Crystal record: Sn5Pb4Si (Cm)

This crystal was built from Sn5Ge4Si (Cm; itself made from Ge by substitution) by replacing Ge by Pb.

Method
We optimised the atoms and lattice with plane-wave r2SCAN in our DFT code, keeping the symmetry. For comparison we relaxed it with PBEsol (our DFT code) and the machine-learned potential SevenNet-0.

Computing times, on virtual CPUs of a shared Intel Xeon server
Method | k-points | One run
r2SCAN (our DFT code) | 8×8×8 | 5.2 min on 16 CPUs
PBEsol (our DFT code) | 8×8×8 | 2.9 min on 16 CPUs
TPSS (VASP) | 8×8×8 | not given
HSE06 (our DFT code) | 8×8×8 | 79 min on 16 CPUs
HSEsol (our DFT code) | 8×8×8 | 1.7 h on 16 CPUs
SevenNet-0 | n/a | under 1 s on 1 CPU
One run is the wall time to compute the 10-atom cell from scratch, at fixed geometry with those k-points, plus any analysis of its bands, orbitals and charges, which differs between methods.

The density of states is a broadened average over interpolated bands, and can be 20% or more from the value at the Fermi level itself.

Structure
The crystal is monoclinic (Cm). Its primitive cell in extended XYZ format, in Å:
10
Lattice="0 -4.6469 0 -7.7556 2.3234 -0.0185 -2.1391 2.3234 -10.0113" pbc="T T T"
Si -9.852 0 -9.982
Pb -2.608 0 -0.487
Pb -6.436 2.323 -8.026
Pb -2.136 -2.323 -4.59
Pb -6.381 -2.323 -2.324
Sn -9.295 2.323 -8.71
Sn -2.882 0 -6.167
Sn -5.707 0 -6.436
Sn -7.057 0 -3.94
Sn -3.47 -2.323 -2.004

Stability
At 0 K, SevenNet-0 finds no imaginary vibration in a supercell of 40 atoms. In r2SCAN it is unstable against its elements.

Properties
Property | Method and value
Formation energy (eV/atom) | r2SCAN gives 0.158, PBEsol gives 0.207, SevenNet-0 gives 0.203
Volume per atom (Å³) | r2SCAN gives 36.06, PBEsol gives 35.57, SevenNet-0 gives 37.70
Bulk modulus (GPa) | SevenNet-0 gives 33
Density of states at E_F (states/eV per atom) | r2SCAN gives 0.13, PBEsol gives 0.16

It has no band gap in r2SCAN, and the states at the Fermi level are mainly Sn p and Pb p. It has none in HSE06 or HSEsol either.